Relaxed structures: MgNi4Zn

In MgNi4Zn, one Zn atom in 4 was replaced by Ga, Ag or In. All runs used one cell of 24 atoms, in which the atoms and the lattice relaxed.

MgNi4Zn (F-43m), relaxed in SG4 (VASP):
{"group": "F-43m", "cell": {"a": 6.638}, "sites": [["Mg", "4a", 0, 0, 0], ["Ni", "16e", 0.1247, 0.1247, 0.3753], ["Zn", "4d", 0.25, 0.25, 0.75]]}

MgNi4Zn (F-43m), relaxed in HSE12s (our DFT code):
{"group": "F-43m", "cell": {"a": 6.657}, "sites": [["Mg", "4a", 0, 0, 0], ["Ni", "16e", 0.1245, 0.1245, 0.3755], ["Zn", "4d", 0.25, 0.25, 0.75]]}

MgNi4Zn (F-43m), relaxed in HSE06 (our DFT code):
{"group": "F-43m", "cell": {"a": 6.668}, "sites": [["Mg", "4a", 0, 0, 0], ["Ni", "16e", 0.1246, 0.1246, 0.3754], ["Zn", "4d", 0.25, 0.25, 0.75]]}

Ga substituting for Zn in MgNi4Zn (F-43m), 1 in 4, relaxed in r2SCAN (our DFT code):
{"group": "P-43m", "cell": {"a": 6.649}, "sites": [["Ga", "1b", 0.5, 0.5, 0.5], ["Mg", "4e", 0.2478, 0.2478, 0.7522], ["Ni", "4e", 0.1253, 0.1253, 0.1253], ["Ni", "12i", 0.1266, 0.3753, 0.3753], ["Zn", "3d", 0, 0, 0.5]]}

Ga substituting for Zn in MgNi4Zn (F-43m), 1 in 4, relaxed in PBEsol (our DFT code):
{"group": "P-43m", "cell": {"a": 6.637}, "sites": [["Ga", "1b", 0.5, 0.5, 0.5], ["Mg", "4e", 0.2477, 0.2477, 0.7523], ["Ni", "4e", 0.1253, 0.1253, 0.1253], ["Ni", "12i", 0.1265, 0.3752, 0.3752], ["Zn", "3d", 0, 0, 0.5]]}

Ga substituting for Zn in MgNi4Zn (F-43m), 1 in 4, relaxed in SG4 (VASP):
{"group": "P-43m", "cell": {"a": 6.642}, "sites": [["Ga", "1b", 0.5, 0.5, 0.5], ["Mg", "4e", 0.2478, 0.2478, 0.7522], ["Ni", "4e", 0.1253, 0.1253, 0.1253], ["Ni", "12i", 0.1265, 0.3752, 0.3752], ["Zn", "3d", 0, 0, 0.5]]}

Ga substituting for Zn in MgNi4Zn (F-43m), 1 in 4, relaxed in HSE12s (our DFT code):
{"group": "P-43m", "cell": {"a": 6.658}, "sites": [["Ga", "1b", 0.5, 0.5, 0.5], ["Mg", "4e", 0.2475, 0.2475, 0.7525], ["Ni", "4e", 0.1258, 0.1258, 0.1258], ["Ni", "12i", 0.1274, 0.3756, 0.3756], ["Zn", "3d", 0, 0, 0.5]]}

Ga substituting for Zn in MgNi4Zn (F-43m), 1 in 4, relaxed in HSE06 (our DFT code):
{"group": "P-43m", "cell": {"a": 6.67}, "sites": [["Ga", "1b", 0.5, 0.5, 0.5], ["Mg", "4e", 0.2476, 0.2476, 0.7524], ["Ni", "4e", 0.1256, 0.1256, 0.1256], ["Ni", "12i", 0.1272, 0.3755, 0.3755], ["Zn", "3d", 0, 0, 0.5]]}

Ag substituting for Zn in MgNi4Zn (F-43m), 1 in 4, relaxed in r2SCAN (our DFT code):
{"group": "P-43m", "cell": {"a": 6.664}, "sites": [["Ag", "1b", 0.5, 0.5, 0.5], ["Mg", "4e", 0.2515, 0.2515, 0.7485], ["Ni", "4e", 0.1248, 0.1248, 0.1248], ["Ni", "12i", 0.1206, 0.3722, 0.3722], ["Zn", "3d", 0, 0, 0.5]]}

Ag substituting for Zn in MgNi4Zn (F-43m), 1 in 4, relaxed in PBEsol (our DFT code):
{"group": "P-43m", "cell": {"a": 6.648}, "sites": [["Ag", "1b", 0.5, 0.5, 0.5], ["Mg", "4e", 0.2516, 0.2516, 0.7484], ["Ni", "4e", 0.1249, 0.1249, 0.1249], ["Ni", "12i", 0.1211, 0.3725, 0.3725], ["Zn", "3d", 0, 0, 0.5]]}

Ag substituting for Zn in MgNi4Zn (F-43m), 1 in 4, relaxed in SG4 (VASP):
{"group": "P-43m", "cell": {"a": 6.653}, "sites": [["Ag", "1b", 0.5, 0.5, 0.5], ["Mg", "4e", 0.2516, 0.2516, 0.7484], ["Ni", "4e", 0.1249, 0.1249, 0.1249], ["Ni", "12i", 0.1213, 0.3726, 0.3726], ["Zn", "3d", 0, 0, 0.5]]}

Ag substituting for Zn in MgNi4Zn (F-43m), 1 in 4, relaxed in HSE12s (our DFT code):
{"group": "P-43m", "cell": {"a": 6.676}, "sites": [["Ag", "1b", 0.5, 0.5, 0.5], ["Mg", "4e", 0.2527, 0.2527, 0.7473], ["Ni", "4e", 0.1243, 0.1243, 0.1243], ["Ni", "12i", 0.1199, 0.3713, 0.3713], ["Zn", "3d", 0, 0, 0.5]]}

Ag substituting for Zn in MgNi4Zn (F-43m), 1 in 4, relaxed in HSE06 (our DFT code):
{"group": "P-43m", "cell": {"a": 6.686}, "sites": [["Ag", "1b", 0.5, 0.5, 0.5], ["Mg", "4e", 0.2524, 0.2524, 0.7476], ["Ni", "4e", 0.1246, 0.1246, 0.1246], ["Ni", "12i", 0.1202, 0.3717, 0.3717], ["Zn", "3d", 0, 0, 0.5]]}

In substituting for Zn in MgNi4Zn (F-43m), 1 in 4, relaxed in r2SCAN (our DFT code):
{"group": "P-43m", "cell": {"a": 6.685}, "sites": [["In", "1b", 0.5, 0.5, 0.5], ["Mg", "4e", 0.2448, 0.2448, 0.7552], ["Ni", "4e", 0.1251, 0.1251, 0.1251], ["Ni", "12i", 0.1231, 0.3735, 0.3735], ["Zn", "3d", 0, 0, 0.5]]}

In substituting for Zn in MgNi4Zn (F-43m), 1 in 4, relaxed in PBEsol (our DFT code):
{"group": "P-43m", "cell": {"a": 6.67}, "sites": [["In", "1b", 0.5, 0.5, 0.5], ["Mg", "4e", 0.2448, 0.2448, 0.7552], ["Ni", "4e", 0.1251, 0.1251, 0.1251], ["Ni", "12i", 0.1232, 0.3736, 0.3736], ["Zn", "3d", 0, 0, 0.5]]}

In substituting for Zn in MgNi4Zn (F-43m), 1 in 4, relaxed in SG4 (VASP):
{"group": "P-43m", "cell": {"a": 6.676}, "sites": [["In", "1b", 0.5, 0.5, 0.5], ["Mg", "4e", 0.2449, 0.2449, 0.7551], ["Ni", "4e", 0.1251, 0.1251, 0.1251], ["Ni", "12i", 0.1232, 0.3736, 0.3736], ["Zn", "3d", 0, 0, 0.5]]}

In substituting for Zn in MgNi4Zn (F-43m), 1 in 4, relaxed in HSE12s (our DFT code):
{"group": "P-43m", "cell": {"a": 6.694}, "sites": [["In", "1b", 0.5, 0.5, 0.5], ["Mg", "4e", 0.2444, 0.2444, 0.7556], ["Ni", "4e", 0.1252, 0.1252, 0.1252], ["Ni", "12i", 0.124, 0.3737, 0.3737], ["Zn", "3d", 0, 0, 0.5]]}

In substituting for Zn in MgNi4Zn (F-43m), 1 in 4, relaxed in HSE06 (our DFT code):
{"group": "P-43m", "cell": {"a": 6.706}, "sites": [["In", "1b", 0.5, 0.5, 0.5], ["Mg", "4e", 0.2445, 0.2445, 0.7555], ["Ni", "4e", 0.1251, 0.1251, 0.1251], ["Ni", "12i", 0.1239, 0.3738, 0.3738], ["Zn", "3d", 0, 0, 0.5]]}
